Relaxed structures: Sb2Se3

Biaxial strain was applied to Sb2Se3 in the (100) plane. Positive strain is tensile. The atoms and the rest of the lattice relaxed, so that the only stress is the imposed one.

Sb2Se3 (Pnma), +1% biaxial strain in the (100) plane, relaxed in r2SCAN+D3(BJ) (VASP):
{"group": "Pnma", "cell": {"a": 11.893, "b": 4.026, "c": 11.641}, "sites": [["Sb", "4c", 0.0291, 0.25, 0.3277], ["Sb", "4c", 0.1454, 0.75, 0.0381], ["Se", "4c", 0.0546, 0.25, 0.8721], ["Se", "4c", 0.1267, 0.75, 0.4432], ["Se", "4c", 0.2105, 0.25, 0.1927]]}

Sb2Se3 (Pnma), +2% biaxial strain in the (100) plane, relaxed in r2SCAN+D3(BJ) (VASP):
{"group": "Pnma", "cell": {"a": 11.791, "b": 4.066, "c": 11.757}, "sites": [["Sb", "4c", 0.0295, 0.25, 0.326], ["Sb", "4c", 0.1457, 0.75, 0.0376], ["Se", "4c", 0.056, 0.25, 0.8741], ["Se", "4c", 0.1255, 0.75, 0.4402], ["Se", "4c", 0.2105, 0.25, 0.1908]]}

Sb2Se3 (Pnma), +3% biaxial strain in the (100) plane, relaxed in r2SCAN+D3(BJ) (VASP):
{"group": "Pnma", "cell": {"a": 11.69, "b": 4.106, "c": 11.872}, "sites": [["Sb", "4c", 0.03, 0.25, 0.3237], ["Sb", "4c", 0.1462, 0.75, 0.0368], ["Se", "4c", 0.0573, 0.25, 0.8762], ["Se", "4c", 0.1241, 0.75, 0.437], ["Se", "4c", 0.2108, 0.25, 0.1886]]}

Sb2Se3 (Pnma), +3% biaxial strain in the (100) plane, relaxed in PBE+D3(BJ) (VASP):
{"group": "Pnma", "cell": {"a": 11.388, "b": 4.109, "c": 11.652}, "sites": [["Sb", "4c", 0.0194, 0.25, 0.3262], ["Sb", "4c", 0.1515, 0.75, 0.0387], ["Se", "4c", 0.0601, 0.25, 0.8715], ["Se", "4c", 0.1246, 0.75, 0.44], ["Se", "4c", 0.2155, 0.25, 0.1933]]}

Sb2Se3 (Pnma), +3% biaxial strain in the (100) plane, other dimensions held, relaxed in r2SCAN+D3(BJ) (VASP):
{"group": "Pnma", "cell": {"a": 12.005, "b": 4.106, "c": 11.872}, "sites": [["Sb", "4c", 0.0332, 0.25, 0.3248], ["Sb", "4c", 0.1427, 0.75, 0.0365], ["Se", "4c", 0.055, 0.25, 0.8757], ["Se", "4c", 0.1251, 0.75, 0.4384], ["Se", "4c", 0.2077, 0.25, 0.1879]]}

Sb2Se3 (Pnma), +3% biaxial strain in the (100) plane, other dimensions held, relaxed in PBE+D3(BJ) (VASP):
{"group": "Pnma", "cell": {"a": 11.675, "b": 4.109, "c": 11.652}, "sites": [["Sb", "4c", 0.0235, 0.25, 0.3268], ["Sb", "4c", 0.1482, 0.75, 0.0384], ["Se", "4c", 0.0578, 0.25, 0.8709], ["Se", "4c", 0.1254, 0.75, 0.4416], ["Se", "4c", 0.2132, 0.25, 0.1925]]}
